Relaxed structures: KCo2S2

In KCo2S2, every Co atom was replaced by Mn, Fe or Ni. Each began in the structure of KCo2S2, and the atoms and the lattice relaxed within its symmetry.

KCo2S2 (I4/mmm), spin-polarized, relaxed in r2SCAN (our DFT code):
{"group": "I4/mmm", "cell": {"a": 3.672, "c": 13.686}, "sites": [["Co", "4d", 0, 0.5, 0.25], ["K", "2a", 0, 0, 0], ["S", "4e", 0, 0, 0.3547]]}

KCo2S2 (I4/mmm), spin-polarized, relaxed in PBEsol (VASP) (doubtful: it relaxed to a cell whose proportions differ from the given one's by over 8%):
{"group": "I4/mmm", "cell": {"a": 3.666, "c": 12.451}, "sites": [["Co", "4d", 0, 0.5, 0.25], ["K", "2a", 0, 0, 0], ["S", "4e", 0, 0, 0.3456]]}

KCo2S2 (I4/mmm), spin-polarized, relaxed in r2SCAN+rVV10 (our DFT code):
{"group": "I4/mmm", "cell": {"a": 3.652, "c": 13.556}, "sites": [["Co", "4d", 0, 0.5, 0.25], ["K", "2a", 0, 0, 0], ["S", "4e", 0, 0, 0.356]]}

KCo2S2 (I4/mmm), spin-polarized, relaxed in HSEsol (our DFT code):
{"group": "I4/mmm", "cell": {"a": 3.687, "c": 13.68}, "sites": [["Co", "4d", 0, 0.5, 0.25], ["K", "2a", 0, 0, 0], ["S", "4e", 0, 0, 0.3559]]}

KCo2S2 (I4/mmm), spin-polarized, relaxed in HSE06 (our DFT code):
{"group": "I4/mmm", "cell": {"a": 3.753, "c": 13.88}, "sites": [["Co", "4d", 0, 0.5, 0.25], ["K", "2a", 0, 0, 0], ["S", "4e", 0, 0, 0.3551]]}

KMn2S2 (I4/mmm), spin-polarized, relaxed in r2SCAN (our DFT code):
{"group": "I4/mmm", "cell": {"a": 3.638, "c": 13.676}, "sites": [["K", "2a", 0, 0, 0], ["Mn", "4d", 0, 0.5, 0.25], ["S", "4e", 0, 0, 0.3549]]}

KMn2S2 (I4/mmm), spin-polarized, relaxed in PBEsol (VASP):
{"group": "I4/mmm", "cell": {"a": 3.609, "c": 12.956}, "sites": [["K", "2a", 0, 0, 0], ["Mn", "4d", 0, 0.5, 0.25], ["S", "4e", 0, 0, 0.3481]]}

KFe2S2 (I4/mmm), relaxed in r2SCAN (our DFT code):
{"group": "I4/mmm", "cell": {"a": 3.645, "c": 12.701}, "sites": [["Fe", "4d", 0, 0.5, 0.25], ["K", "2a", 0, 0, 0], ["S", "4e", 0, 0, 0.3421]]}

KFe2S2 (I4/mmm), relaxed in PBEsol (VASP):
{"group": "I4/mmm", "cell": {"a": 3.634, "c": 12.526}, "sites": [["Fe", "4d", 0, 0.5, 0.25], ["K", "2a", 0, 0, 0], ["S", "4e", 0, 0, 0.3434]]}

KFe2S2 (I4/mmm), relaxed in r2SCAN+rVV10 (our DFT code):
{"group": "I4/mmm", "cell": {"a": 3.633, "c": 12.556}, "sites": [["Fe", "4d", 0, 0.5, 0.25], ["K", "2a", 0, 0, 0], ["S", "4e", 0, 0, 0.3433]]}

KFe2S2 (I4/mmm), relaxed in HSE06 (our DFT code):
{"group": "I4/mmm", "cell": {"a": 3.627, "c": 12.662}, "sites": [["Fe", "4d", 0, 0.5, 0.25], ["K", "2a", 0, 0, 0], ["S", "4e", 0, 0, 0.3397]]}

KNi2S2 (I4/mmm), relaxed in r2SCAN (our DFT code):
{"group": "I4/mmm", "cell": {"a": 3.793, "c": 12.401}, "sites": [["K", "2a", 0, 0, 0], ["Ni", "4d", 0, 0.5, 0.25], ["S", "4e", 0, 0, 0.3457]]}

KNi2S2 (I4/mmm), relaxed in r2SCAN+rVV10 (our DFT code):
{"group": "I4/mmm", "cell": {"a": 3.764, "c": 12.295}, "sites": [["K", "2a", 0, 0, 0], ["Ni", "4d", 0, 0.5, 0.25], ["S", "4e", 0, 0, 0.3478]]}

KNi2S2 (I4/mmm), relaxed in HSE06 (our DFT code) (doubtful: it relaxed to a cell whose proportions differ from the given one's by over 8%):
{"group": "I4/mmm", "cell": {"a": 3.968, "c": 11.748}, "sites": [["K", "2a", 0, 0, 0], ["Ni", "4d", 0, 0.5, 0.25], ["S", "4e", 0, 0, 0.3352]]}
